Orthorhombic Ga3GeSe2 from first principles

This crystal was built from Sc3GeSe2 (Immm) by replacing Sc by Ga.

Structure relaxed by PBEsol in our DFT code. Relaxed separately: the hybrid HSE06 (our DFT code), the machine-learned potential PET-OMAD-S and r2SCAN (our DFT code).

Computing times, on virtual CPUs of a shared AMD EPYC server
Method | k-points | One run
PBEsol (our DFT code) | 9×9×9 | 48 s on 1 CPU
r2SCAN (our DFT code) | 9×9×9 | 38 s on 1 CPU
r2SCAN-L (VASP) | 9×9×9 | not given
HSE06 (our DFT code) | 7×7×7 | 48 s on 6 CPUs
PET-OMAD-S | n/a | under 1 s on 1 CPU
One run is the wall time to compute the 6-atom cell from scratch, at fixed geometry with those k-points, plus any analysis of its bands, orbitals and charges, which differs between methods.

A machine-learned potential finds that this structure, once disturbed, distorts and gains at least 16 meV per atom. HSE06 tends to make a metal's bands too wide and its moments too large, so a GGA is often nearer to measurement. The density of states is a broadened average over interpolated bands, and can be 20% or more from the value at the Fermi level itself.

The crystal is orthorhombic (Immm). Its primitive cell in extended XYZ format, in Å:
6
Lattice="-3.6781 0 0 0 5.3845 0 1.8391 -2.6922 -5.9145" pbc="T T T"
Ga 0 0 0
Ga -1.839 2.692 -1.942
Ga 0 0 -3.972
Ge 0 2.692 0
Se 0 2.692 -3.852
Se -1.839 0 -2.063

Formation energy (eV/atom): PBEsol gives −0.239, HSE06 gives −0.214, PET-OMAD-S gives −0.222, r2SCAN gives −0.215
Volume per atom (Å³): PBEsol gives 19.52, HSE06 gives 19.97, PET-OMAD-S gives 19.62, r2SCAN gives 19.94
Bulk modulus (GPa): PBEsol gives 67, HSE06 gives 63, PET-OMAD-S gives 62, r2SCAN gives 65
Density of states at E_F (states/eV per atom): PBEsol gives 0.23, HSE06 gives 0.19, r2SCAN gives 0.22
Shear modulus (GPa): PBEsol gives 39, HSE06 gives 39, PET-OMAD-S gives 31, r2SCAN gives 42
Debye temperature from elasticity (K): PBEsol gives 307, HSE06 gives 310, PET-OMAD-S gives 275, r2SCAN gives 320

It has no band gap in PBEsol. It has none in HSE06 either.

At 0 K, PBEsol finds no imaginary vibration at the zone centre, though HSE06 finds a vibration that is very soft or unstable.